MgSrAu2Zn2 (P-3m1)

MgSrAu2Zn2 was built from MgLaAu2Zn2 (P-3m1) by replacing La by Sr.

Method
r2SCAN: meta-GGA DFT (our DFT code), gave the structure
PBEsol: plane-wave DFT (our DFT code), relaxed for itself

Computing times, on virtual CPUs of a shared AMD EPYC server
Method | k-points | One run
r2SCAN (our DFT code) | 9×9×5 | 25 s on 1 CPU
PBEsol (our DFT code) | 9×9×5 | 24 s on 1 CPU
revTPSS (VASP) | 9×9×5 | not given
SCAN+rVV10 (VASP) | 9×9×5 | not given
HSE06 (our DFT code) | 7×7×4 | 35 s on 4 CPUs
HSE12 (our DFT code) | 7×7×4 | 37 s on 4 CPUs
One run is the wall time to compute the 6-atom cell from scratch, at fixed geometry with those k-points, plus any analysis of its bands, orbitals and charges, which differs between methods.

The plasma energy is the unscreened one, from the bands' slopes on the Fermi surface, which was sampled on a fine grid of its own, and not on the k-mesh. It is not the plasmon's energy, which is shifted by transitions between bands. Among metals that have been measured, Drude fits to optical data mostly come within 10% of such values for simple and noble metals. They are up to about 40% lower for transition metals and their compounds, and lower still for strongly correlated ones. The mean over directions is a root mean square, and can be far from the value in any one direction: here the values in the basal plane and along c differ by a factor of up to 1.8. Spin-orbit coupling can matter with Au: in tests on metals with 5d elements, it lowered the plasma energy by 5% typically and 17% at most. The resistivity is only the part that phonons cause in a perfect, ordered crystal, by the Boltzmann equation with harmonic phonons and no thermal expansion. In tests, half of 74 compounds measured 1.1 to 2 times r2SCAN's value, or 1.2 to 2.1 times PBEsol's, in part from their defects. A quarter measured more, carbides often several times as much, and a few about a third less than was computed. Spin-orbit coupling is left out, and can matter with Au: in tests with Ta, W, Re, Ir and Pt, leaving it out put the resistivity 4 to 36% low. The mean over directions is the inverse of the mean conductivity, and is near a polycrystal's value.

Structure
The crystal is trigonal (P-3m1). Its primitive cell in extended XYZ format, in Å:
6
Lattice="4.4834 0 0 -2.2417 3.8827 0 0 0 7.262" pbc="T T T"
Mg 0 0 3.631
Zn 0 2.588 4.985
Zn 2.242 1.294 2.277
Sr 0 0 0
Au 0 2.588 2.212
Au 2.242 1.294 5.05

Properties
Formation energy (eV/atom): r2SCAN gives −0.565, PBEsol gives −0.518
Volume per atom (Å³): r2SCAN gives 21.07, PBEsol gives 20.59
Resistivity from phonons at 300 K (mean over directions), in μΩ cm: r2SCAN gives 11.3, PBEsol gives 11.0
Drude plasma energy (mean over directions), in eV: r2SCAN gives 6.02, PBEsol gives 5.98

It has no band gap in r2SCAN. It has none in HSE06 or HSE12 either.

Stability
At 0 K, r2SCAN finds no imaginary vibration in a supercell of 108 atoms.